Relaxed structures: C6H2F4

Hydrostatic pressure was applied to C6H2F4. The atoms and the lattice relaxed at each pressure.

C6H2F4 (P21/c), relaxed in vdW-DF3-opt2 (Quantum ESPRESSO):
{"group": "P2_1/c", "cell": {"a": 4.424, "b": 10.016, "c": 6.111, "beta": 106.82}, "sites": [["C", "4e", 0.2216, 0.0399, 0.8437], ["C", "4e", 0.3063, 0.5938, 0.3514], ["C", "4e", 0.4137, 0.1322, 0.9903], ["F", "4e", 0.0539, 0.5817, 0.8052], ["F", "4e", 0.3234, 0.2374, 0.4776], ["H", "4e", 0.1557, 0.6668, 0.2368]]}

C6H2F4 (P21/c), relaxed in r2SCAN+rVV10 (our DFT code):
{"group": "P2_1/c", "cell": {"a": 4.414, "b": 9.933, "c": 6.017, "beta": 106.12}, "sites": [["C", "4e", 0.2224, 0.0386, 0.8433], ["C", "4e", 0.3118, 0.5951, 0.3512], ["C", "4e", 0.4091, 0.1322, 0.9905], ["F", "4e", 0.0494, 0.5787, 0.8044], ["F", "4e", 0.315, 0.2388, 0.4783], ["H", "4e", 0.167, 0.6686, 0.2372]]}

C6H2F4 (P21/c), relaxed in HSE06+D3(BJ) (our DFT code):
{"group": "P2_1/c", "cell": {"a": 4.502, "b": 10.262, "c": 6.434, "beta": 108.78}, "sites": [["C", "4e", 0.2266, 0.0404, 0.8453], ["C", "4e", 0.3088, 0.5894, 0.3532], ["C", "4e", 0.4165, 0.1288, 0.9907], ["F", "4e", 0.0385, 0.5816, 0.8014], ["F", "4e", 0.3308, 0.2465, 0.4791], ["H", "4e", 0.1608, 0.6586, 0.2399]]}

C6H2F4 (P21/c), relaxed in LDA (SIESTA):
{"group": "P2_1/c", "cell": {"a": 4.228, "b": 9.889, "c": 5.792, "beta": 104.23}, "sites": [["C", "4e", 0.2099, 0.0367, 0.8376], ["C", "4e", 0.3103, 0.5989, 0.346], ["C", "4e", 0.3985, 0.1338, 0.9894], ["F", "4e", 0.071, 0.5754, 0.8132], ["F", "4e", 0.2928, 0.2371, 0.4765], ["H", "4e", 0.1591, 0.6767, 0.2274]]}

C6H2F4 (P21/c), at 2 GPa, relaxed in r2SCAN+D3(BJ) (our DFT code):
{"group": "P2_1/c", "cell": {"a": 4.299, "b": 9.658, "c": 5.82, "beta": 105.05}, "sites": [["C", "4e", 0.2165, 0.037, 0.8396], ["C", "4e", 0.3134, 0.5995, 0.3507], ["C", "4e", 0.4025, 0.1348, 0.9873], ["F", "4e", 0.0627, 0.5754, 0.8099], ["F", "4e", 0.3028, 0.233, 0.4728], ["H", "4e", 0.1704, 0.6768, 0.2371]]}

C6H2F4 (P21/c), at 2 GPa, relaxed in rVV10 (our DFT code):
{"group": "P2_1/c", "cell": {"a": 4.308, "b": 9.673, "c": 5.871, "beta": 105.5}, "sites": [["C", "4e", 0.2157, 0.0385, 0.8391], ["C", "4e", 0.3072, 0.5993, 0.3514], ["C", "4e", 0.4077, 0.1362, 0.9857], ["F", "4e", 0.0674, 0.5786, 0.8127], ["F", "4e", 0.3131, 0.2289, 0.4695], ["H", "4e", 0.1591, 0.6763, 0.2384]]}

C6H2F4 (P21/c), at 2 GPa, relaxed in r2SCAN+rVV10 (our DFT code):
{"group": "P2_1/c", "cell": {"a": 4.287, "b": 9.551, "c": 5.791, "beta": 104.59}, "sites": [["C", "4e", 0.2151, 0.035, 0.8393], ["C", "4e", 0.3189, 0.6021, 0.3508], ["C", "4e", 0.396, 0.1353, 0.9868], ["F", "4e", 0.0657, 0.5716, 0.81], ["F", "4e", 0.2904, 0.2319, 0.4722], ["H", "4e", 0.1809, 0.6816, 0.2373]]}

C6H2F4 (P21/c), at 2 GPa, relaxed in HSE06+D3(BJ) (our DFT code):
{"group": "P2_1/c", "cell": {"a": 4.291, "b": 9.751, "c": 6.004, "beta": 106.02}, "sites": [["C", "4e", 0.2177, 0.0384, 0.8402], ["C", "4e", 0.3117, 0.5969, 0.3514], ["C", "4e", 0.4058, 0.134, 0.9873], ["F", "4e", 0.058, 0.5777, 0.8092], ["F", "4e", 0.3109, 0.2355, 0.4731], ["H", "4e", 0.1667, 0.6722, 0.2375]]}

C6H2F4 (P21/c), at 4 GPa, relaxed in r2SCAN+D3(BJ) (our DFT code):
{"group": "P2_1/c", "cell": {"a": 4.218, "b": 9.389, "c": 5.691, "beta": 104.07}, "sites": [["C", "4e", 0.2116, 0.0346, 0.8372], ["C", "4e", 0.3187, 0.6043, 0.3506], ["C", "4e", 0.3935, 0.1371, 0.985], ["F", "4e", 0.0734, 0.5705, 0.8128], ["F", "4e", 0.2866, 0.228, 0.4694], ["H", "4e", 0.1815, 0.6858, 0.2373]]}

C6H2F4 (P21/c), at 4 GPa, relaxed in rVV10 (our DFT code):
{"group": "P2_1/c", "cell": {"a": 4.227, "b": 9.459, "c": 5.733, "beta": 104.53}, "sites": [["C", "4e", 0.2114, 0.037, 0.8367], ["C", "4e", 0.3101, 0.603, 0.3512], ["C", "4e", 0.4016, 0.1381, 0.9837], ["F", "4e", 0.0773, 0.5753, 0.8155], ["F", "4e", 0.3023, 0.2245, 0.4664], ["H", "4e", 0.1649, 0.6832, 0.2387]]}

C6H2F4 (P21/c), at 4 GPa, relaxed in r2SCAN+rVV10 (our DFT code):
{"group": "P2_1/c", "cell": {"a": 4.206, "b": 9.349, "c": 5.661, "beta": 103.81}, "sites": [["C", "4e", 0.2108, 0.0341, 0.8368], ["C", "4e", 0.3197, 0.6053, 0.3506], ["C", "4e", 0.3919, 0.1374, 0.9846], ["F", "4e", 0.0753, 0.5696, 0.8132], ["F", "4e", 0.2834, 0.2273, 0.469], ["H", "4e", 0.1835, 0.6877, 0.2373]]}

C6H2F4 (P21/c), at 4 GPa, relaxed in HSE06+D3(BJ) (our DFT code):
{"group": "P2_1/c", "cell": {"a": 4.205, "b": 9.514, "c": 5.806, "beta": 104.9}, "sites": [["C", "4e", 0.2125, 0.0371, 0.8377], ["C", "4e", 0.3133, 0.6006, 0.3507], ["C", "4e", 0.3999, 0.1363, 0.9856], ["F", "4e", 0.0695, 0.5748, 0.8124], ["F", "4e", 0.3003, 0.2305, 0.4704], ["H", "4e", 0.1703, 0.6793, 0.2367]]}

C6H2F4 (P21/c), at 6 GPa, relaxed in r2SCAN+D3(BJ) (our DFT code):
{"group": "P2_1/c", "cell": {"a": 4.154, "b": 9.243, "c": 5.593, "beta": 103.46}, "sites": [["C", "4e", 0.2082, 0.0339, 0.8353], ["C", "4e", 0.3194, 0.6066, 0.3502], ["C", "4e", 0.3902, 0.1385, 0.9836], ["F", "4e", 0.0811, 0.569, 0.8152], ["F", "4e", 0.2811, 0.2247, 0.4675], ["H", "4e", 0.1839, 0.6903, 0.237]]}

C6H2F4 (P21/c), at 6 GPa, relaxed in rVV10 (our DFT code):
{"group": "P2_1/c", "cell": {"a": 4.166, "b": 9.305, "c": 5.64, "beta": 103.87}, "sites": [["C", "4e", 0.2081, 0.036, 0.8351], ["C", "4e", 0.3121, 0.6055, 0.3509], ["C", "4e", 0.3972, 0.1395, 0.9825], ["F", "4e", 0.0849, 0.5731, 0.8174], ["F", "4e", 0.2949, 0.2212, 0.4648], ["H", "4e", 0.1694, 0.6881, 0.2384]]}

C6H2F4 (P21/c), at 6 GPa, relaxed in r2SCAN+rVV10 (our DFT code):
{"group": "P2_1/c", "cell": {"a": 4.144, "b": 9.211, "c": 5.571, "beta": 103.25}, "sites": [["C", "4e", 0.2075, 0.0334, 0.8349], ["C", "4e", 0.3204, 0.6075, 0.3503], ["C", "4e", 0.3888, 0.1388, 0.9831], ["F", "4e", 0.0828, 0.568, 0.8156], ["F", "4e", 0.2783, 0.2241, 0.4668], ["H", "4e", 0.186, 0.692, 0.2371]]}

C6H2F4 (P21/c), at 6 GPa, relaxed in HSE06+D3(BJ) (our DFT code):
{"group": "P2_1/c", "cell": {"a": 4.143, "b": 9.331, "c": 5.68, "beta": 104.11}, "sites": [["C", "4e", 0.2088, 0.036, 0.836], ["C", "4e", 0.3151, 0.6036, 0.3505], ["C", "4e", 0.3954, 0.1381, 0.9841], ["F", "4e", 0.0775, 0.5725, 0.8146], ["F", "4e", 0.2925, 0.2265, 0.4683], ["H", "4e", 0.1743, 0.6849, 0.2367]]}

C6H2F4 (P21/c), at 8 GPa, relaxed in r2SCAN+D3(BJ) (our DFT code):
{"group": "P2_1/c", "cell": {"a": 4.103, "b": 9.127, "c": 5.52, "beta": 103.01}, "sites": [["C", "4e", 0.2054, 0.0334, 0.8337], ["C", "4e", 0.3197, 0.6084, 0.3501], ["C", "4e", 0.3879, 0.1397, 0.9822], ["F", "4e", 0.0874, 0.5678, 0.8172], ["F", "4e", 0.2776, 0.222, 0.4657], ["H", "4e", 0.1856, 0.6939, 0.237]]}

C6H2F4 (P21/c), at 8 GPa, relaxed in rVV10 (our DFT code):
{"group": "P2_1/c", "cell": {"a": 4.118, "b": 9.177, "c": 5.567, "beta": 103.34}, "sites": [["C", "4e", 0.2053, 0.0349, 0.8336], ["C", "4e", 0.3143, 0.6077, 0.3506], ["C", "4e", 0.3931, 0.1406, 0.9813], ["F", "4e", 0.0913, 0.5708, 0.8189], ["F", "4e", 0.2879, 0.2187, 0.4633], ["H", "4e", 0.1746, 0.6925, 0.2383]]}

C6H2F4 (P21/c), at 8 GPa, relaxed in vdW-DF3-opt2 (Quantum ESPRESSO):
{"group": "P2_1/c", "cell": {"a": 4.086, "b": 9.153, "c": 5.525, "beta": 102.77}, "sites": [["C", "4e", 0.2037, 0.0338, 0.8336], ["C", "4e", 0.3168, 0.6084, 0.3504], ["C", "4e", 0.3895, 0.1401, 0.9816], ["F", "4e", 0.0941, 0.5689, 0.8183], ["F", "4e", 0.2808, 0.2195, 0.4644], ["H", "4e", 0.1786, 0.6949, 0.2373]]}

C6H2F4 (P21/c), at 8 GPa, relaxed in r2SCAN+rVV10 (our DFT code):
{"group": "P2_1/c", "cell": {"a": 4.094, "b": 9.104, "c": 5.5, "beta": 102.83}, "sites": [["C", "4e", 0.2047, 0.0329, 0.8333], ["C", "4e", 0.3205, 0.609, 0.3499], ["C", "4e", 0.3866, 0.1398, 0.982], ["F", "4e", 0.0889, 0.5671, 0.8175], ["F", "4e", 0.2751, 0.2216, 0.4655], ["H", "4e", 0.1874, 0.6952, 0.2368]]}

C6H2F4 (P21/c), at 8 GPa, relaxed in HSE06+D3(BJ) (our DFT code):
{"group": "P2_1/c", "cell": {"a": 4.093, "b": 9.196, "c": 5.592, "beta": 103.56}, "sites": [["C", "4e", 0.2059, 0.0353, 0.8344], ["C", "4e", 0.316, 0.6058, 0.3503], ["C", "4e", 0.3923, 0.1394, 0.9828], ["F", "4e", 0.0841, 0.5709, 0.8163], ["F", "4e", 0.2873, 0.2235, 0.4666], ["H", "4e", 0.1772, 0.6892, 0.2367]]}

C6H2F4 (P21/c), at 8 GPa, relaxed in LDA (SIESTA):
{"group": "P2_1/c", "cell": {"a": 4.01, "b": 8.967, "c": 5.38, "beta": 100.95}, "sites": [["C", "4e", 0.1957, 0.03, 0.8307], ["C", "4e", 0.3237, 0.6148, 0.3489], ["C", "4e", 0.3766, 0.1422, 0.9799], ["F", "4e", 0.1023, 0.5624, 0.8194], ["F", "4e", 0.255, 0.2181, 0.463], ["H", "4e", 0.1925, 0.7083, 0.2346]]}
